Relaxed structures: BaSr

The outermost plane of Ba on both faces of a (001) film of BaSr was replaced by Ca, Cs or La. The film has 16 atoms in its cell. They relaxed, at the in-plane lattice that an earlier step gave it.

A (001) film of BaSr, about 10 Å thick, relaxed in PBEsol (GPAW):
16
Lattice="9.5403 0 0 0 9.5403 0 0 0 20.1798" pbc="T T F"
Ba 4.77 2.39 6.421
Ba 4.77 7.15 6.421
Sr 0 2.399 6.517
Sr 0 7.141 6.517
Ba 2.367 0 8.964
Ba 7.173 0 8.964
Sr 2.384 4.77 8.977
Sr 7.156 4.77 8.977
Ba 0 2.367 11.216
Sr 4.77 2.384 11.203
Ba 0 7.173 11.216
Sr 4.77 7.156 11.203
Sr 2.399 0 13.663
Sr 7.141 0 13.663
Ba 2.39 4.77 13.758
Ba 7.15 4.77 13.758

A (001) film of BaSr, about 10 Å thick, with Ca for the outermost Ba, relaxed in PBEsol (GPAW):
16
Lattice="9.5403 0 0 0 9.5403 0 0 0 20.3365" pbc="T T F"
Sr 0 2.372 6.659
Sr 0 7.168 6.659
Ca 4.77 2.327 6.906
Ca 4.77 7.213 6.906
Sr 2.44 4.77 9.022
Sr 7.101 4.77 9.022
Ba 2.411 0 9.091
Ba 7.129 0 9.091
Ba 0 2.411 11.245
Ba 0 7.129 11.245
Sr 4.77 2.44 11.315
Sr 4.77 7.101 11.315
Ca 2.327 4.77 13.43
Ca 7.213 4.77 13.43
Sr 2.372 0 13.678
Sr 7.168 0 13.678

A (001) film of BaSr, about 10 Å thick, with Cs for the outermost Ba, relaxed in PBEsol (GPAW):
16
Lattice="9.5403 0 0 0 9.5403 0 0 0 20.3365" pbc="T T F"
Cs 4.77 2.35 5.424
Cs 4.77 7.19 5.424
Sr 0 2.333 6.628
Sr 0 7.207 6.628
Sr 2.561 4.77 8.797
Sr 6.979 4.77 8.797
Ba 2.523 0 9.068
Ba 7.018 0 9.068
Ba 0 2.523 11.268
Ba 0 7.018 11.268
Sr 4.77 2.561 11.539
Sr 4.77 6.979 11.539
Sr 2.333 0 13.709
Sr 7.207 0 13.709
Cs 2.35 4.77 14.912
Cs 7.19 4.77 14.912

A (001) film of BaSr, about 10 Å thick, with La for the outermost Ba, relaxed in PBEsol (GPAW):
16
Lattice="9.5403 0 0 0 9.5403 0 0 0 20.3365" pbc="T T F"
Sr 0 2.635 6.621
Sr 0 6.906 6.621
La 4.77 3.195 6.895
La 4.77 6.345 6.895
Ba 2.471 0 8.773
Ba 7.069 0 8.773
Sr 2.366 4.77 9.235
Sr 7.175 4.77 9.235
Sr 4.77 2.366 11.102
Sr 4.77 7.175 11.102
Ba 0 2.471 11.564
Ba 0 7.069 11.564
La 3.195 4.77 13.442
La 6.345 4.77 13.442
Sr 2.635 0 13.716
Sr 6.906 0 13.716
